Relaxed structures: InSb

In InSb, a fraction x of the In atoms was replaced by Ga. Every composition used one cell of 8 atoms with 4 of these sites, and the atoms and the lattice relaxed.

In3GaSb4 (Pm-3m), unstable to distortion according to a learned potential, relaxed in PBEsol (VASP):
{"group": "Pm-3m", "cell": {"a": 5.964}, "sites": [["Ga", "1a", 0, 0, 0], ["In", "3c", 0, 0.5, 0.5], ["Sb", "1b", 0.5, 0.5, 0.5], ["Sb", "3d", 0, 0, 0.5]]}

InGaSb2 (P4/mmm), relaxed in r2SCAN (VASP):
{"group": "P4/mmm", "cell": {"a": 4.196, "c": 5.929}, "sites": [["Ga", "1a", 0, 0, 0], ["In", "1d", 0.5, 0.5, 0.5], ["Sb", "1b", 0, 0, 0.5], ["Sb", "1c", 0.5, 0.5, 0]]}

InGa3Sb4 (Pm-3m), unstable to distortion according to a learned potential, relaxed in PBEsol (VASP):
{"group": "Pm-3m", "cell": {"a": 5.794}, "sites": [["Ga", "3d", 0, 0, 0.5], ["In", "1b", 0.5, 0.5, 0.5], ["Sb", "1a", 0, 0, 0], ["Sb", "3c", 0, 0.5, 0.5]]}
